Relaxed structures: Ga8Se3S5

One point defect at a time was put into Ga8Se3S5: S vacancy (site 2 of 5); Ga vacancy (site 2 of 8); Ga vacancy (site 3 of 8). The perfect cell has 32 atoms. Its lattice was held, and the atoms relaxed.

Ga8Se3S5 (P1), relaxed in r2SCAN+D3(BJ):
32
Lattice="-1.2039 -3.6455 6.1948 1.2039 -3.6455 -6.1948 14.8908 1.8227 6.1074" pbc="T T T"
S 2.48 -3.643 -3.807
Ga 3.094 -3.643 -1.543
Ga 5.487 -3.643 -1.076
S 1.873 -5.465 -0.711
S 1.873 -1.82 -0.711
S 9.764 -3.649 -0.245
S 6.308 -1.819 0.15
Ga 10.594 -1.826 0.962
Ga 12.976 -1.825 1.446
Ga 2.493 -5.466 1.551
Ga 2.493 -1.82 1.551
Ga 4.885 -5.465 2.016
Ga 4.885 -1.82 2.016
S 1.276 -3.643 2.388
Se 9.018 -5.471 2.828
Se 9.018 -1.826 2.828
S 5.697 -3.642 3.249
S 5.697 0.003 3.249
Se 13.75 -1.826 3.743
Ga 9.988 -3.648 4.114
Ga 9.988 -0.003 4.114
Ga 12.375 -3.648 4.554
Ga 12.375 -0.003 4.554
Ga 1.89 -3.643 4.652
Ga 4.283 -3.643 5.119
S 8.56 -3.649 5.95
S 5.104 -1.819 6.345
Se 13.16 -3.648 6.847
Se 13.16 -0.003 6.847
Ga 9.39 -1.826 7.157
Ga 11.772 -1.825 7.641
Se 12.546 -1.826 9.938

Ga8Se3S5 (P1), relaxed in rVV10:
32
Lattice="-1.2301 -3.7249 6.3294 1.2301 -3.7249 -6.3294 14.8685 1.8624 6.1727" pbc="T T T"
S 2.458 -3.724 -3.903
Ga 3.08 -3.724 -1.59
Ga 5.516 -3.723 -1.115
S 1.837 -5.586 -0.741
S 1.837 -1.861 -0.741
S 9.726 -3.727 -0.302
S 6.349 -1.86 0.136
Ga 10.568 -1.864 0.931
Ga 12.994 -1.863 1.424
Ga 2.465 -5.587 1.57
Ga 2.465 -1.862 1.57
Ga 4.899 -5.586 2.044
Ga 4.899 -1.861 2.044
S 1.227 -3.724 2.426
Se 8.956 -5.59 2.838
Se 8.956 -1.865 2.838
S 5.722 -3.723 3.303
S 5.722 0.002 3.303
Se 13.786 -1.864 3.771
Ga 9.95 -3.726 4.153
Ga 9.95 -0.002 4.153
Ga 12.38 -3.726 4.601
Ga 12.38 -0.001 4.601
Ga 1.85 -3.724 4.739
Ga 4.286 -3.723 5.215
S 8.496 -3.727 6.028
S 5.119 -1.86 6.466
Se 13.184 -3.726 6.945
Se 13.184 -0.001 6.945
Ga 9.338 -1.864 7.26
Ga 11.764 -1.863 7.753
Se 12.555 -1.864 10.101

A neutral S vacancy (site 2 of 5) in Ga8Se3S5 (P1), 32-atom cell, relaxed in r2SCAN+D3(BJ):
31
Lattice="-1.2039 -3.6455 6.1948 1.2039 -3.6455 -6.1948 14.8908 1.8227 6.1074" pbc="T T T"
S 2.499 -3.686 -3.784
Ga 2.976 -3.451 -1.393
Ga 5.425 -3.64 -1.078
S 1.842 -5.458 -0.713
S 9.788 -3.657 -0.226
S 6.324 -1.828 0.15
Ga 10.621 -1.836 0.982
Ga 2.458 -1.876 1.282
Ga 13.006 -1.835 1.464
Ga 2.441 -5.514 1.563
Ga 4.835 -5.483 2.01
Ga 4.831 -1.832 1.985
S 1.249 -3.649 2.366
Se 9.035 -5.479 2.843
Se 9.037 -1.836 2.843
S 5.675 -3.657 3.226
S 5.638 -0.016 3.241
Se 13.781 -1.827 3.763
Ga 10.017 -3.657 4.125
Ga 10.004 -0.011 4.128
Ga 12.406 -3.656 4.567
Ga 1.965 -3.464 4.557
Ga 12.389 -0.011 4.567
Ga 4.34 -3.666 5.137
S 8.596 -3.656 5.967
S 5.078 -1.818 6.352
Se 13.182 -3.656 6.861
Se 13.189 -0.011 6.855
Ga 9.416 -1.831 7.178
Ga 11.801 -1.832 7.659
Se 12.576 -1.841 9.958

A neutral S vacancy (site 2 of 5) in Ga8Se3S5 (P1), 32-atom cell, relaxed in rVV10:
31
Lattice="-1.2301 -3.7249 6.3294 1.2301 -3.7249 -6.3294 14.8685 1.8624 6.1727" pbc="T T T"
S 2.458 -3.762 -3.892
Ga 2.933 -3.517 -1.447
Ga 5.447 -3.724 -1.129
S 1.804 -5.59 -0.745
S 9.747 -3.735 -0.277
S 6.369 -1.872 0.133
Ga 10.594 -1.875 0.957
Ga 2.405 -1.915 1.272
Ga 13.027 -1.873 1.449
Ga 2.408 -5.643 1.581
Ga 4.847 -5.612 2.035
Ga 4.836 -1.871 2.009
S 1.199 -3.736 2.408
Se 8.968 -5.597 2.859
Se 8.972 -1.876 2.858
S 5.702 -3.741 3.273
S 5.671 -0.018 3.289
Se 13.82 -1.863 3.799
Ga 9.978 -3.736 4.167
Ga 9.96 -0.01 4.171
Ga 12.413 -3.734 4.617
Ga 1.95 -3.518 4.628
Ga 12.39 -0.01 4.617
Ga 4.372 -3.75 5.236
S 8.533 -3.735 6.05
S 5.095 -1.859 6.473
Se 13.204 -3.733 6.963
Se 13.214 -0.01 6.955
Ga 9.362 -1.869 7.288
Ga 11.794 -1.869 7.778
Se 12.588 -1.882 10.128

A neutral Ga vacancy (site 2 of 8) in Ga8Se3S5 (P1), 32-atom cell, spin-polarized, relaxed in r2SCAN+D3(BJ):
31
Lattice="-1.2039 -3.6455 6.1948 1.2039 -3.6455 -6.1948 14.8908 1.8227 6.1074" pbc="T T T"
S 2.489 -3.636 -3.825
Ga 3.124 -3.637 -1.565
Ga 5.512 -3.635 -1.081
S 1.9 -5.458 -0.743
S 1.904 -1.815 -0.74
S 9.901 -3.548 0.118
S 6.336 -1.814 0.148
Ga 2.504 -5.464 1.523
Ga 2.504 -1.811 1.527
Ga 10.615 -1.83 1.508
Ga 4.898 -5.463 1.998
Ga 4.897 -1.812 2.003
S 1.306 -3.638 2.373
Se 12.809 -1.833 2.671
Se 8.945 -5.476 2.958
S 5.703 -3.64 3.236
Se 8.901 -1.831 3.222
S 5.711 0.011 3.239
Ga 9.941 -3.747 4.346
Ga 9.942 0.086 4.346
Ga 12.353 -3.661 4.384
Ga 12.354 -0.004 4.382
Ga 1.92 -3.636 4.634
Ga 4.306 -3.638 5.117
S 8.698 -3.757 6.314
S 5.137 -1.814 6.337
Se 13.325 -3.484 6.544
Se 13.337 -0.193 6.535
Ga 9.481 -1.829 7.399
Ga 11.898 -1.83 7.528
Se 12.603 -1.831 9.835

A neutral Ga vacancy (site 2 of 8) in Ga8Se3S5 (P1), 32-atom cell, spin-polarized, relaxed in rVV10:
31
Lattice="-1.2301 -3.7249 6.3294 1.2301 -3.7249 -6.3294 14.8685 1.8624 6.1727" pbc="T T T"
S 2.456 -3.718 -3.929
Ga 3.099 -3.718 -1.621
Ga 5.534 -3.716 -1.129
S 1.85 -5.579 -0.784
S 1.851 -1.858 -0.779
S 9.882 -3.633 0.074
S 6.372 -1.855 0.124
Ga 2.46 -5.584 1.53
Ga 2.462 -1.854 1.535
Ga 10.607 -1.872 1.483
Ga 4.9 -5.583 2.013
Ga 4.902 -1.854 2.018
S 1.241 -3.719 2.399
Se 12.852 -1.868 2.71
Se 8.91 -5.596 2.962
Se 8.852 -1.874 3.237
S 5.72 -3.721 3.277
S 5.726 0.011 3.279
Ga 9.917 -3.831 4.393
Ga 9.912 0.086 4.391
Ga 12.379 -3.743 4.452
Ga 12.375 0.011 4.453
Ga 1.865 -3.719 4.708
Ga 4.3 -3.72 5.201
S 8.653 -3.837 6.403
S 5.144 -1.856 6.448
Se 13.312 -3.671 6.68
Se 13.293 -0.047 6.69
Ga 9.486 -1.873 7.509
Ga 11.963 -1.87 7.623
Se 12.627 -1.87 9.994

A neutral Ga vacancy (site 3 of 8) in Ga8Se3S5 (P1), 32-atom cell, relaxed in r2SCAN+D3(BJ):
31
Lattice="-1.2039 -3.6455 6.1948 1.2039 -3.6455 -6.1948 14.8908 1.8227 6.1074" pbc="T T T"
S 2.492 -3.643 -3.814
Ga 3.124 -3.642 -1.551
Ga 5.528 -3.64 -1.091
S 1.903 -5.47 -0.718
S 1.898 -1.817 -0.718
S 9.765 -3.673 -0.533
S 6.344 -1.821 0.144
Ga 2.514 -5.467 1.547
Ga 2.509 -1.821 1.546
Ga 4.916 -5.465 2.001
Ga 4.91 -1.822 1.999
Ga 12.666 -1.825 1.954
Se 10.219 -1.824 2.258
S 1.284 -3.645 2.376
Se 9.022 -5.47 2.67
S 5.733 -3.641 3.227
S 5.727 0 3.227
Ga 10.016 -3.668 3.983
Ga 10.017 0.02 3.983
Se 13.7 -1.826 4.145
Ga 1.923 -3.646 4.639
Ga 12.31 -3.742 4.758
Ga 12.312 0.09 4.758
Ga 4.327 -3.648 5.101
S 8.558 -3.615 5.659
S 5.129 -1.821 6.329
Ga 9.191 -1.824 6.848
Se 12.82 -3.746 7.117
Se 12.822 0.096 7.117
Ga 11.487 -1.825 7.772
Se 12.516 -1.825 10.029

A neutral Ga vacancy (site 3 of 8) in Ga8Se3S5 (P1), 32-atom cell, relaxed in rVV10:
31
Lattice="-1.2301 -3.7249 6.3294 1.2301 -3.7249 -6.3294 14.8685 1.8624 6.1727" pbc="T T T"
S 2.462 -3.724 -3.922
Ga 3.106 -3.721 -1.611
Ga 5.557 -3.717 -1.141
S 1.864 -5.59 -0.76
S 1.858 -1.856 -0.759
S 9.731 -3.746 -0.572
S 6.389 -1.859 0.121
Ga 2.477 -5.586 1.554
Ga 2.474 -1.862 1.553
Ga 12.692 -1.865 1.944
Ga 4.925 -5.583 2.018
Ga 4.923 -1.861 2.015
Se 10.174 -1.864 2.243
S 1.226 -3.724 2.402
Se 8.957 -5.59 2.698
S 5.76 -3.72 3.269
S 5.754 0.001 3.269
Ga 9.976 -3.74 4.034
Ga 9.978 0.012 4.034
Se 13.74 -1.867 4.188
Ga 1.879 -3.726 4.714
Ga 12.318 -3.823 4.823
Ga 12.321 0.091 4.823
Ga 4.33 -3.728 5.185
S 8.497 -3.702 5.754
S 5.138 -1.86 6.439
Ga 9.122 -1.864 6.957
Se 12.853 -3.823 7.233
Se 12.856 0.093 7.232
Ga 11.468 -1.864 7.891
Se 12.524 -1.865 10.201
